Crystal record: Ti2SnMoS8 (Pmm2)

Ti2SnMoS8 was derived from Ti2VMoTe8 (Pmm2; itself made from MoTe2 by substitution) by replacing Te by S, then replacing V by Sn.

How was it computed?
The geometry is from r2SCAN+rVV10 (VASP, 500 eV cutoff) under symmetry constraints. Values from rev-vdW-DF2 (VASP) follow a separate relaxation.

Computing times, on virtual CPUs of a shared Intel Xeon server
Method | k-points | One run
r2SCAN+rVV10 (VASP) | 9×3×5 | not given
rev-vdW-DF2 (VASP) | 9×3×5 | not given
PBEsol+DMFT (w2dynamics) | 10×6×4 | 13 min on 16 CPUs
One run is the wall time to compute the 12-atom cell from scratch, at fixed geometry with those k-points, plus any analysis of its bands, orbitals and charges, which differs between methods. DMFT's k-points and times are for primitive cells, which can have fewer atoms, and one run covers its bands and all the iterations of its loop.

The formation energy's elemental references include the S8 molecule. Optical values are for the mean permittivity over polarisations, from direct transitions, broadened by 0.1 eV or more, and lack excitons, local fields and phonons. They have a k-mesh of their own (12×4×8), which can leave them a few per cent off. Free electrons have Gaussian fillings of 0.2 eV here, and an assumed damping of 0.1 eV. In tests on known metals, the reflectance of orange or red light was typically 5 points off, but up to 30 in coloured ones such as copper and gold. In tests on known crystals, the index and extinction at 193 nm were typically 0.1 off, and at times 0.6. The density of states is a broadened average over interpolated bands, and can be 20% or more from the value at the Fermi level itself.

What does the calculation predict?
Property | r2SCAN+rVV10 | rev-vdW-DF2
Formation energy (eV/atom) | −0.926 | −0.874
Volume per atom (Å³) | 20.18 | 19.78
Reflectance at 589 nm (%) | 34.4 | 36.6
Refractive index at 589 nm | 3.19 | 2.96
Extinction coefficient at 193 nm | 1.91 | 2.28
Density of states within 0.4 eV of E_F (states/eV per atom) | 0.45 | 0.56

It has no band gap in r2SCAN+rVV10, and the states at the Fermi level are mainly Ti d and S p. The tight-binding model GFN1-xTB has no result, as it relaxes the crystal to another structure. Dynamical mean-field theory (PBEsol+DMFT in w2dynamics; U = 3.2 eV and J = 0.53 eV on Mo d; U = 3.7 eV and J = 0.57 eV on Ti d; a static U of 3 eV on S p) describes the paramagnet at 600 K. Such results depend on U and J, and some true Mott insulators stay metals. The paramagnet is a Fermi liquid. It has a mass enhancement of 1.2 and no large unscreened d moment.

Where are the atoms?
The crystal is orthorhombic (Pmm2). Its primitive cell in POSCAR format:
Ti2SnMoS8
1.0
3.351 0 0
0 12.0967 0
0 0 5.974
Ti Sn Mo S
2 1 1 8
Direct
0 0.5 0.8335
0.5 0.5 0.3336
0 0 0.1669
0.5 0 0.6683
0.5 0.3777 0.6653
0 0.8729 0.8088
0 0.1271 0.8088
0.5 0.6223 0.6653
0 0.3773 0.165
0.5 0.8704 0.3599
0.5 0.1296 0.3599
0 0.6227 0.165